Relaxed structures from a DFT study of N on O's site in TiO2 (I41/amd)

They can include metastable forms and reference structures, such as a clean host or a free molecule. Learned potentials proposed many of the starting structures, and made any amorphous part.

A periodic cell (NO47Ti24, charge -1), relaxed in r2SCAN:
72
Lattice="0 0 9.58 -7.5551 7.5551 0 -9.4438 -1.8888 4.79" pbc="T T T"
Ti -3.775 2.832 1.2
Ti -7.565 6.653 1.186
O -5.665 2.823 1.604
O -9.459 6.574 1.607
O -3.78 2.829 3.186
O -7.553 2.85 3.182
O -11.34 6.623 3.189
O -7.556 6.603 3.196
Ti -5.675 -0.941 3.587
Ti -9.444 2.84 3.603
Ti -5.667 2.834 3.59
Ti -9.44 6.616 3.591
O -5.676 0.944 4
O -9.432 0.972 3.974
O -1.893 0.953 3.989
O -13.228 4.721 3.998
O -9.45 4.741 3.988
O -5.659 4.717 3.999
N -9.458 -0.946 5.602
O -5.676 -0.943 5.58
O -13.221 2.834 5.576
O -5.656 2.835 5.578
O -9.46 2.871 5.561
O -9.45 6.621 5.574
Ti -9.436 0.894 5.971
Ti -5.662 0.947 5.994
Ti -1.863 0.946 5.992
Ti -13.231 4.723 5.989
Ti -9.446 4.713 5.978
Ti -5.671 4.729 5.986
O -3.777 0.949 6.397
O -11.343 0.981 6.399
O -7.546 0.978 6.396
O -15.104 4.691 6.398
O -11.338 4.737 6.396
O -7.556 4.72 6.385
O -5.658 0.926 7.976
O -1.886 0.943 7.97
O -9.441 0.953 7.987
O -13.22 4.723 7.976
O -9.445 4.704 7.973
O -5.663 4.705 7.971
Ti -11.323 0.943 8.37
Ti -7.56 0.934 8.378
Ti -3.768 0.94 8.378
Ti -15.119 4.724 8.377
Ti -11.331 4.722 8.379
Ti -7.558 4.706 8.389
O -7.554 -0.953 8.78
O -11.34 2.836 8.788
O -7.542 2.812 8.778
O -3.776 2.831 8.79
O -11.323 6.609 8.791
O -7.552 6.577 8.76
O -7.551 0.937 10.366
O -3.768 0.945 10.372
O -11.34 0.95 10.37
O -15.107 4.721 10.369
O -11.348 4.721 10.368
O -7.554 4.688 10.35
Ti -7.589 -0.94 10.79
Ti -11.331 2.828 10.775
Ti -7.561 2.841 10.771
Ti -11.343 6.606 10.784
O -9.448 -0.944 11.144
O -5.671 -0.944 11.187
O -13.223 2.836 11.186
O -9.449 2.833 11.175
O -7.558 -0.948 12.761
O -11.335 2.842 12.764
Ti -13.223 2.832 13.17
Ti -9.449 -0.953 13.267

A periodic cell (NO47Ti24, charge +1), relaxed in r2SCAN:
72
Lattice="0 0 9.58 -7.5551 7.5551 0 -9.4438 -1.8888 4.79" pbc="T T T"
Ti -3.826 2.872 1.2
Ti -7.388 6.489 1.182
O -1.579 -0.161 1.367
O -5.697 2.902 1.617
O -11.152 6.607 3.025
O -7.559 2.778 3.204
O -3.798 2.806 3.198
O -7.543 6.462 3.159
Ti -5.652 -0.957 3.574
Ti -9.428 2.785 3.649
Ti -5.678 2.822 3.607
Ti -9.356 6.647 3.699
O -5.628 0.919 3.972
O -1.844 0.977 4.025
O -13.12 4.728 3.982
O -9.422 4.678 4
O -5.618 4.708 4.011
O -9.352 0.828 4.098
O -5.591 -0.953 5.539
O -9.468 2.794 5.608
O -5.716 2.806 5.587
O -13.279 2.863 5.571
O -9.435 6.612 5.56
N -10.034 -1.113 5.687
Ti -9.559 0.831 6.028
Ti -5.728 0.918 5.976
Ti -1.941 1 5.996
Ti -13.141 4.728 5.989
Ti -9.415 4.65 5.968
Ti -5.642 4.7 5.995
O -7.609 0.766 6.377
O -3.801 0.965 6.374
O -11.399 1.051 6.432
O -11.299 4.721 6.405
O -7.543 4.708 6.384
O -15.05 4.842 6.399
O -5.705 0.943 7.94
O -1.923 0.908 7.963
O -9.479 0.961 8.001
O -13.195 4.719 7.988
O -9.42 4.733 7.968
O -5.645 4.665 7.966
Ti -7.597 0.905 8.364
Ti -11.373 0.988 8.417
Ti -3.823 0.982 8.355
Ti -15.066 4.71 8.416
Ti -11.289 4.749 8.403
Ti -7.549 4.667 8.362
O -7.604 -0.969 8.803
O -7.543 2.796 8.786
O -3.751 2.849 8.781
O -11.343 2.868 8.829
O -11.347 6.639 8.76
O -7.393 6.562 8.777
O -3.907 0.997 10.341
O -7.54 0.907 10.372
O -11.364 0.969 10.402
O -15.125 4.709 10.379
O -7.694 4.674 10.361
O -11.149 4.779 10.389
Ti -11.427 6.693 10.726
Ti -7.621 -0.962 10.804
Ti -7.574 2.775 10.786
Ti -11.291 2.885 10.803
O -5.644 -0.976 11.146
O -9.461 -0.951 11.212
O -9.433 2.752 11.217
O -13.194 2.904 11.181
O -7.512 -0.983 12.771
O -11.305 2.775 12.789
Ti -9.506 -1.023 13.187
Ti -13.203 2.841 13.158

A periodic cell (NO47Ti24, charge +3, atomic moments summing to 1.5 μB), relaxed in r2SCAN:
72
Lattice="0 0 9.58 -7.5551 7.5551 0 -9.4438 -1.8888 4.79" pbc="T T T"
Ti -3.904 2.842 1.177
Ti -7.498 6.472 1.241
O -5.717 2.858 1.627
O -9.385 6.789 1.576
O -7.595 2.769 3.197
O -3.803 2.83 3.203
O -11.294 6.613 3.15
O -7.529 6.585 3.199
Ti -5.617 -0.978 3.575
Ti -5.722 2.808 3.622
Ti -9.475 2.902 3.566
Ti -9.414 6.657 3.562
O -5.647 0.92 3.976
O -1.82 0.984 3.988
O -13.219 4.71 3.988
O -9.445 4.747 3.987
O -5.678 4.69 4.031
O -9.552 0.906 4.082
O -5.557 -0.983 5.56
O -13.205 2.812 5.569
O -5.841 2.774 5.604
O -9.366 2.911 5.599
O -9.47 6.662 5.558
N -8.7 -0.768 5.793
Ti -5.49 0.891 5.931
Ti -1.844 0.989 5.957
Ti -9.696 1.194 5.986
Ti -13.183 4.691 5.987
Ti -5.693 4.662 6.005
Ti -9.447 4.841 6.002
O -7.822 0.06 6.096
O -11.415 0.911 6.374
O -3.756 1.002 6.355
O -15.068 4.662 6.408
O -11.307 4.681 6.403
O -7.568 4.79 6.427
O -5.85 0.937 7.795
O -9.391 1.041 7.875
O -1.924 0.96 7.966
O -13.209 4.713 7.984
O -9.442 4.821 7.991
O -5.695 4.765 7.993
Ti -11.411 0.983 8.411
Ti -3.774 0.956 8.388
Ti -15.072 4.68 8.407
Ti -11.33 4.742 8.389
Ti -7.57 4.74 8.381
Ti -7.603 0.922 8.536
O -7.575 -0.968 8.816
O -3.892 2.825 8.773
O -11.324 2.851 8.791
O -7.58 2.869 8.814
O -11.389 6.639 8.766
O -7.574 6.74 8.914
O -3.834 0.958 10.338
O -7.566 0.935 10.389
O -11.325 0.965 10.358
O -15.089 4.688 10.396
O -11.288 4.746 10.378
O -7.583 4.717 10.414
Ti -7.459 -1.042 10.784
Ti -7.599 2.819 10.797
Ti -11.37 2.873 10.782
Ti -11.276 6.636 10.761
O -5.633 -0.952 11.163
O -9.43 -0.935 11.181
O -13.245 2.781 11.175
O -9.463 2.844 11.197
O -7.531 -0.939 12.754
O -11.353 2.826 12.767
Ti -9.421 -0.908 13.046
Ti -13.246 2.834 13.166

A periodic cell (NO47Ti24, atomic moments summing to 0.7 μB), relaxed in r2SCAN:
72
Lattice="0 0 9.58 -7.5551 7.5551 0 -9.4438 -1.8888 4.79" pbc="T T T"
Ti -3.784 2.83 1.196
Ti -7.557 6.552 1.223
O -5.666 2.824 1.604
O -9.439 6.658 1.593
O -7.556 2.833 3.18
O -3.776 2.833 3.181
O -7.554 6.536 3.208
O -11.333 6.609 3.177
Ti -5.663 -0.946 3.584
Ti -9.447 2.839 3.587
Ti -5.667 2.831 3.59
Ti -9.443 6.615 3.591
O -5.659 0.941 3.994
O -9.439 0.957 4.004
O -1.864 0.953 3.994
O -13.219 4.72 3.996
O -9.459 4.735 3.984
O -5.646 4.713 4
O -5.66 -0.946 5.573
O -13.226 2.834 5.583
O -5.687 2.825 5.581
O -9.452 2.88 5.565
O -9.456 6.626 5.571
N -9.45 -0.946 5.674
Ti -5.658 0.936 5.983
Ti -9.443 1 6.012
Ti -1.874 0.953 5.984
Ti -13.217 4.723 5.986
Ti -9.444 4.74 5.983
Ti -5.667 4.715 5.986
O -11.328 0.911 6.385
O -7.563 0.897 6.382
O -3.776 0.951 6.394
O -11.337 4.741 6.395
O -7.557 4.737 6.385
O -15.117 4.759 6.385
O -5.668 0.942 7.967
O -1.88 0.943 7.981
O -9.445 1.014 7.999
O -13.225 4.714 7.97
O -9.446 4.714 7.969
O -5.666 4.714 7.97
Ti -11.333 0.947 8.384
Ti -7.56 0.939 8.382
Ti -3.784 0.947 8.374
Ti -15.113 4.718 8.387
Ti -11.336 4.724 8.38
Ti -7.556 4.713 8.377
O -7.574 -0.954 8.783
O -11.349 2.841 8.79
O -7.532 2.818 8.775
O -3.774 2.833 8.786
O -11.335 6.614 8.784
O -7.551 6.597 8.792
O -11.345 0.95 10.367
O -7.553 0.929 10.361
O -3.795 0.946 10.363
O -15.109 4.717 10.367
O -11.322 4.73 10.371
O -7.563 4.672 10.354
Ti -7.57 -0.953 10.775
Ti -11.334 2.838 10.775
Ti -7.559 2.814 10.775
Ti -11.342 6.617 10.773
O -9.446 -0.941 11.155
O -5.67 -0.944 11.183
O -13.224 2.838 11.183
O -9.447 2.824 11.175
O -7.564 -0.95 12.768
O -11.335 2.831 12.759
Ti -9.447 -0.946 13.184
Ti -13.223 2.833 13.169

A periodic cell (NO47Ti24, charge +2, atomic moments summing to 0.7 μB), relaxed in r2SCAN:
72
Lattice="0 0 9.58 -7.5551 7.5551 0 -9.4438 -1.8888 4.79" pbc="T T T"
Ti -3.808 2.843 1.215
Ti -7.546 6.42 1.186
O -5.69 2.82 1.631
O -9.4 6.748 1.56
O -7.608 2.696 3.223
O -3.819 2.82 3.216
O -11.31 6.634 3.158
O -7.549 6.619 3.163
Ti -9.428 6.743 3.547
Ti -5.634 -0.954 3.576
Ti -5.709 2.807 3.611
Ti -9.458 3.062 3.579
O -9.428 4.803 3.913
O -5.687 0.921 4.006
O -1.887 0.999 3.978
O -13.159 4.717 3.99
O -5.718 4.7 3.981
O -9.431 0.474 4.331
N -9.448 -0.499 5.298
O -9.447 2.918 5.499
O -9.465 6.634 5.539
O -5.69 -0.945 5.572
O -13.281 2.836 5.588
O -5.669 2.824 5.587
Ti -5.675 0.924 5.988
Ti -1.938 0.985 5.97
Ti -13.23 4.725 5.971
Ti -5.64 4.696 5.981
Ti -9.463 4.82 6.024
Ti -9.466 1.216 6.281
O -3.794 0.95 6.378
O -11.336 4.746 6.385
O -7.55 4.727 6.406
O -15.137 4.793 6.354
O -11.354 1.045 6.463
O -7.56 0.992 6.463
O -1.877 0.901 7.917
O -5.642 0.934 7.997
O -13.234 4.704 7.952
O -9.451 4.691 7.956
O -5.662 4.7 7.978
O -9.454 1.041 8.124
Ti -7.534 4.608 8.341
Ti -7.489 0.895 8.41
Ti -11.428 1.013 8.436
Ti -3.76 0.967 8.386
Ti -15.117 4.687 8.36
Ti -11.36 4.751 8.383
O -7.531 -0.963 8.761
O -7.517 2.806 8.831
O -3.751 2.834 8.8
O -11.385 2.868 8.82
O -7.564 6.513 8.822
O -11.32 6.619 8.779
O -15.075 4.689 10.338
O -7.552 0.896 10.397
O -11.36 0.964 10.404
O -3.767 0.967 10.364
O -11.29 4.745 10.383
O -7.572 4.663 10.441
Ti -7.481 -1.007 10.732
Ti -7.569 2.718 10.817
Ti -11.33 2.865 10.797
Ti -11.303 6.633 10.756
O -9.433 -1.02 11.054
O -5.634 -0.936 11.158
O -9.449 2.843 11.185
O -13.212 2.857 11.205
O -7.538 -1.052 12.707
O -11.306 2.759 12.797
Ti -9.417 -1.219 12.921
Ti -13.213 2.828 13.185

A periodic cell (NO47Ti24, charge +5), relaxed in r2SCAN:
72
Lattice="0 0 9.58 -7.5551 7.5551 0 -9.4438 -1.8888 4.79" pbc="T T T"
N -1.172 0.963 1.018
Ti -3.982 2.843 1.164
Ti -7.355 6.34 1.191
O -1.737 -0.148 1.261
O -5.717 2.946 1.595
O -3.647 2.854 3.048
O -11.175 6.613 3.048
O -7.662 6.571 3.059
O -7.528 2.733 3.211
Ti -5.647 -0.978 3.612
Ti -5.666 2.832 3.62
Ti -9.438 2.868 3.591
Ti -9.419 6.633 3.779
O -5.542 0.929 3.965
O -13.129 4.713 4.018
O -9.402 4.702 4.039
O -5.642 4.71 3.988
O -9.385 0.835 4.131
O -1.872 0.969 4.075
O -5.636 -0.962 5.556
O -13.077 2.804 5.6
O -5.647 2.82 5.566
O -9.487 2.867 5.639
O -9.409 6.625 5.643
Ti -5.621 0.911 5.934
Ti -9.282 1.149 5.997
Ti -13.103 4.691 5.987
Ti -5.625 4.701 5.996
O -11.226 0.147 6.051
Ti -1.942 0.993 6.059
Ti -9.399 4.766 6.061
O -7.546 0.835 6.349
O -3.787 0.933 6.389
O -15.045 4.686 6.374
O -11.283 4.748 6.439
O -7.522 4.677 6.416
O -5.716 0.932 7.94
O -9.573 0.975 7.874
O -1.891 0.956 8.004
O -5.645 4.731 8.002
O -13.208 4.753 8.011
O -9.398 4.799 8.004
Ti -7.545 0.894 8.376
Ti -3.841 0.963 8.371
Ti -7.514 4.64 8.357
Ti -15.044 4.69 8.382
Ti -11.287 4.768 8.414
Ti -11.351 0.99 8.605
O -7.649 -0.968 8.76
O -7.595 2.805 8.777
O -3.77 2.835 8.768
O -11.311 6.64 8.784
O -11.323 2.888 8.857
O -7.455 6.737 8.931
O -7.505 0.893 10.339
O -4.054 0.964 10.328
O -15.163 4.698 10.345
O -7.637 4.639 10.389
O -11.127 4.8 10.419
O -11.361 0.982 10.458
Ti -7.554 -1.014 10.741
Ti -11.498 6.672 10.746
Ti -7.614 2.703 10.795
Ti -11.328 2.973 10.822
O -5.68 -1.071 11.154
O -9.434 -0.924 11.171
O -9.43 2.778 11.228
O -13.195 2.923 11.195
O -7.498 -0.941 12.748
O -11.295 2.806 12.797
Ti -9.409 -0.94 13.017
Ti -13.188 2.825 13.181

A periodic cell (NO47Ti24, charge +4, atomic moments summing to 0.8 μB), relaxed in r2SCAN:
72
Lattice="0 0 9.58 -7.5551 7.5551 0 -9.4438 -1.8888 4.79" pbc="T T T"
Ti -3.871 2.853 1.191
Ti -7.664 6.435 1.213
O -5.709 2.811 1.63
O -9.426 6.764 1.563
O -7.491 6.525 3.137
O -11.282 6.6 3.136
O -7.599 2.749 3.196
O -3.79 2.803 3.201
Ti -5.6 -0.958 3.57
Ti -5.709 2.791 3.604
Ti -9.483 2.888 3.572
Ti -9.446 6.655 3.595
O -5.666 0.919 3.983
O -1.804 0.96 3.99
O -13.211 4.72 3.967
O -9.43 4.727 4.001
O -5.671 4.676 4.034
O -9.521 0.837 4.136
O -5.411 -0.96 5.529
O -5.866 2.764 5.612
O -13.372 2.857 5.594
O -9.355 2.885 5.619
O -9.497 6.65 5.564
N -8.303 -0.975 5.772
Ti -13.081 4.73 5.949
Ti -5.536 0.879 5.958
Ti -1.874 0.998 5.989
Ti -9.602 1.17 6.007
Ti -5.673 4.605 6.002
Ti -9.412 4.83 6.006
O -7.731 0.167 6.163
O -15.227 5.442 6.153
O -11.377 0.932 6.371
O -3.773 1.048 6.367
O -11.315 4.626 6.378
O -7.574 4.789 6.427
O -5.812 0.959 7.849
O -9.395 1.021 7.914
O -13.337 4.687 7.857
O -1.929 0.937 7.971
O -5.706 4.74 7.987
O -9.479 4.794 7.992
Ti -11.387 0.965 8.391
Ti -3.789 0.975 8.389
Ti -11.353 4.715 8.396
Ti -7.566 4.703 8.376
Ti -7.596 0.911 8.52
Ti -15.117 4.699 8.539
O -11.437 6.622 8.748
O -7.592 -0.963 8.845
O -11.375 2.843 8.785
O -3.843 2.843 8.796
O -7.593 2.858 8.813
O -7.609 6.703 8.902
O -3.823 0.956 10.337
O -7.584 0.928 10.397
O -11.298 0.958 10.356
O -15.092 4.691 10.407
O -11.337 4.733 10.354
O -7.502 4.699 10.429
Ti -11.349 6.639 10.723
Ti -7.495 -0.993 10.82
Ti -7.59 2.787 10.816
Ti -11.365 2.85 10.786
O -9.437 -0.95 11.2
O -5.644 -0.925 11.158
O -13.251 2.765 11.184
O -9.467 2.872 11.203
O -7.521 -0.967 12.756
O -11.355 2.805 12.781
Ti -9.418 -0.945 13.068
Ti -13.262 2.843 13.177

A periodic cell (NO47Ti24, charge +5), relaxed in r2SCAN:
72
Lattice="0 0 9.58 -7.5551 7.5551 0 -9.4438 -1.8888 4.79" pbc="T T T"
Ti -3.889 2.874 1.197
Ti -7.713 6.453 1.213
O -9.447 6.763 1.56
O -5.711 2.852 1.656
O -11.282 6.625 3.143
O -7.441 6.591 3.097
O -7.602 2.753 3.221
O -3.79 2.81 3.225
Ti -5.608 -0.953 3.581
Ti -5.722 2.803 3.63
Ti -9.485 2.943 3.576
Ti -9.457 6.681 3.597
O -5.693 0.926 3.996
O -1.791 0.984 3.97
O -13.205 4.731 3.978
O -9.399 4.761 3.988
O -5.674 4.683 4.065
O -9.518 0.784 4.174
O -5.357 -0.951 5.531
O -5.879 2.768 5.632
O -13.351 2.871 5.601
O -9.345 2.913 5.601
O -9.507 6.669 5.554
N -8.271 -1.073 5.949
Ti -1.886 1.025 5.948
Ti -5.491 0.896 5.952
Ti -9.642 1.21 5.995
Ti -5.66 4.598 6.038
Ti -13.005 4.727 5.953
Ti -9.378 4.854 6.019
O -7.733 0.045 6.054
O -15.129 5.428 6.059
O -11.394 0.99 6.383
O -3.763 1.103 6.36
O -11.268 4.609 6.393
O -7.559 4.807 6.446
O -5.834 0.945 7.829
O -13.334 4.702 7.848
O -1.949 0.943 7.942
O -9.322 0.995 7.856
O -9.46 4.838 8.008
O -5.698 4.761 8.013
Ti -11.407 0.993 8.39
Ti -3.801 0.991 8.399
Ti -11.328 4.736 8.411
Ti -7.552 4.716 8.398
Ti -7.579 0.947 8.59
Ti -15.088 4.69 8.598
O -11.446 6.641 8.75
O -11.336 2.86 8.785
O -7.581 2.877 8.843
O -3.865 2.854 8.807
O -7.556 -0.951 8.857
O -7.599 6.75 8.917
O -11.287 0.982 10.349
O -3.825 0.975 10.341
O -7.582 0.951 10.447
O -15.075 4.694 10.447
O -11.349 4.748 10.359
O -7.517 4.723 10.435
Ti -11.37 6.653 10.722
Ti -7.486 -0.982 10.836
Ti -11.358 2.863 10.793
Ti -7.59 2.825 10.852
O -9.446 -0.936 11.144
O -5.648 -0.905 11.174
O -13.24 2.766 11.198
O -9.467 2.906 11.214
O -7.548 -0.969 12.779
O -11.347 2.809 12.799
Ti -9.481 -0.938 12.986
Ti -13.252 2.853 13.187

A periodic cell (NO47Ti24, charge +2, atomic moments summing to 0.7 μB), relaxed in r2SCAN:
72
Lattice="0 0 9.58 -7.5551 7.5551 0 -9.4438 -1.8888 4.79" pbc="T T T"
Ti -7.539 6.42 1.134
Ti -3.805 2.812 1.178
O -9.399 6.71 1.523
O -5.685 2.792 1.596
O -11.306 6.606 3.123
O -7.543 6.597 3.118
O -7.605 2.657 3.183
O -3.817 2.783 3.179
Ti -5.636 -0.988 3.541
Ti -9.451 3.042 3.525
Ti -9.422 6.711 3.504
Ti -5.707 2.771 3.577
O -1.881 0.964 3.948
O -5.719 4.665 3.943
O -9.421 4.777 3.872
O -5.687 0.887 3.975
O -13.149 4.684 3.957
O -9.385 0.341 4.39
N -9.432 -0.621 5.369
O -9.451 2.861 5.436
O -5.691 -0.979 5.537
O -9.461 6.594 5.505
O -13.272 2.803 5.553
O -5.655 2.785 5.552
Ti -1.938 0.948 5.928
Ti -13.222 4.693 5.939
Ti -5.64 4.662 5.942
Ti -5.675 0.89 5.958
Ti -9.459 4.772 5.976
O -3.787 0.903 6.346
Ti -9.466 1.167 6.255
O -15.129 4.748 6.314
O -11.33 4.708 6.347
O -11.35 1.007 6.428
O -7.554 0.965 6.441
O -7.548 4.676 6.359
O -1.867 0.899 7.889
O -9.448 4.631 7.908
O -13.228 4.678 7.918
O -5.659 4.672 7.938
O -5.636 0.895 7.968
O -9.45 1.014 8.101
Ti -7.534 4.564 8.301
Ti -15.116 4.65 8.32
Ti -11.355 4.718 8.346
Ti -7.484 0.856 8.386
Ti -3.762 0.934 8.351
Ti -11.426 0.984 8.403
O -7.529 -0.999 8.729
O -11.295 6.586 8.741
O -11.391 2.834 8.784
O -7.501 2.766 8.797
O -3.754 2.803 8.761
O -7.577 6.47 8.758
O -3.767 0.935 10.327
O -15.073 4.652 10.301
O -11.293 4.715 10.345
O -11.357 0.931 10.368
O -7.554 0.863 10.371
O -7.565 4.644 10.387
Ti -7.471 -1.041 10.704
Ti -11.296 6.601 10.725
Ti -7.561 2.7 10.775
Ti -11.332 2.835 10.761
O -9.432 -1.073 11.026
O -5.629 -0.97 11.122
O -9.445 2.821 11.135
O -13.211 2.825 11.17
O -7.533 -1.091 12.671
O -11.3 2.72 12.756
Ti -9.425 -1.259 12.883
Ti -13.211 2.796 13.15

A periodic cell (NO95Ti48, charge -1), relaxed in r2SCAN:
144
Lattice="0 -7.5551 9.58 0 7.5551 9.58 -11.3326 -7.5551 0" pbc="T T T"
O -3.79 -2.835 0.787
Ti -7.559 -4.723 1.199
Ti -0.003 -0.9 1.182
O -5.667 -4.727 1.605
O -1.899 -0.985 1.611
O -7.55 -4.727 3.187
O -3.777 -4.721 3.184
O 0 -0.954 3.2
O -3.781 -0.939 3.188
Ti -9.454 -8.499 3.586
Ti -9.452 -4.718 3.587
Ti -5.667 -4.723 3.591
Ti -5.664 -0.943 3.592
Ti -1.88 -0.949 3.588
O -9.441 -6.61 3.992
O -5.659 -6.611 4
O -5.665 -2.833 3.997
O -1.895 -2.836 3.999
O -1.889 0.944 3.992
O -9.438 -8.498 5.579
O -9.437 -4.72 5.579
O -5.664 -4.722 5.581
O -1.889 -4.722 5.58
O -5.668 -0.944 5.581
O -1.894 -0.946 5.579
O -1.894 2.832 5.579
Ti -9.447 -10.386 5.985
Ti -9.44 -6.609 5.981
Ti -5.653 -6.611 5.99
Ti -9.447 -2.83 5.985
Ti -5.665 -2.833 5.986
Ti -1.884 -2.836 5.985
Ti -1.89 0.943 5.981
O -7.549 -6.611 6.39
O -3.772 -6.61 6.395
O -7.553 -2.832 6.393
O -3.778 -2.833 6.393
O 0.001 -2.825 6.384
O -3.782 0.945 6.39
O 0.001 0.945 6.382
O 0.001 4.713 6.383
O -9.44 -10.377 7.971
O -9.437 -6.61 7.967
O -5.66 -6.611 7.976
O -1.886 -6.609 7.973
O -9.439 -2.844 7.971
O -5.665 -2.833 7.973
O -1.891 -2.824 7.971
O -5.67 0.944 7.976
O -1.893 0.943 7.967
O -1.89 4.711 7.971
Ti -7.557 -10.39 8.38
Ti -7.55 -6.613 8.377
Ti -3.762 -6.608 8.382
Ti -11.331 -2.843 8.39
Ti -7.556 -2.836 8.381
Ti -3.774 -2.83 8.381
Ti 0.001 -2.824 8.391
Ti -7.57 0.941 8.382
Ti -3.78 0.947 8.376
Ti 0.001 0.944 8.374
Ti 0 -6.613 8.468
O -11.327 -12.25 8.764
O -11.33 -8.484 8.773
O -7.551 -8.5 8.787
O -3.772 -8.498 8.789
O -11.331 -4.737 8.773
O -7.55 -4.725 8.787
O -3.773 -4.719 8.79
O -11.331 -0.972 8.762
O -7.558 -0.948 8.789
O -3.779 -0.941 8.787
O -3.778 2.834 8.786
O 0 4.686 10.35
O -7.544 -10.387 10.367
O -7.55 -6.613 10.367
O -3.761 -6.608 10.373
N -0.004 -6.612 10.395
O -7.544 -2.838 10.368
O -3.788 -2.828 10.368
O -0.003 -2.796 10.35
O -7.57 0.942 10.372
O -3.783 0.946 10.367
O 0 0.944 10.36
Ti -11.327 -12.324 10.759
Ti -7.554 -8.502 10.777
Ti -3.772 -8.499 10.779
Ti -7.554 -4.726 10.777
Ti -3.769 -4.717 10.78
Ti -7.562 -0.949 10.779
Ti -3.778 -0.941 10.777
Ti 0.001 -0.949 10.771
Ti -3.777 2.835 10.777
Ti 0.001 2.837 10.771
O -9.433 -12.239 11.191
O -9.439 -8.493 11.185
O -5.665 -8.494 11.185
O -9.439 -4.728 11.185
O -5.664 -4.727 11.184
O -1.896 -4.683 11.192
O -9.435 -0.983 11.191
O -5.667 -0.94 11.185
O -1.893 -0.937 11.185
O -1.893 2.827 11.185
O -11.33 -12.267 12.782
O -11.331 -8.502 12.765
O -7.554 -8.5 12.764
O -7.553 -4.721 12.764
O -3.78 -4.725 12.767
O -7.551 -0.941 12.767
O -3.777 -0.945 12.764
O 0.001 2.835 12.765
Ti -9.445 -8.495 13.173
Ti -9.445 -4.721 13.172
Ti -5.663 -4.723 13.171
Ti -1.876 -4.721 13.165
Ti -5.668 -0.944 13.17
Ti -1.886 -0.945 13.172
Ti -1.886 2.829 13.173
O -9.435 -10.385 13.579
O -9.44 -6.609 13.575
O -5.671 -6.61 13.58
O -9.436 -2.833 13.579
O -5.665 -2.833 13.577
O -1.894 -2.833 13.579
O -1.89 0.943 13.575
O -9.444 -8.498 15.16
O -9.443 -4.72 15.16
O -5.667 -4.721 15.161
O -5.664 -0.945 15.161
O -1.889 -0.946 15.16
Ti -9.472 -6.608 15.576
Ti -5.678 -6.61 15.571
Ti -5.665 -2.833 15.566
Ti -1.884 -2.835 15.565
Ti -1.859 0.943 15.575
O 0 0.945 15.949
O -7.56 -6.611 15.975
O -7.553 -2.835 15.972
O -3.778 -2.831 15.972
O -9.444 -6.612 17.552
O -5.665 -2.833 17.552
Ti -3.774 -2.831 17.96
O -7.558 -4.723 18.369
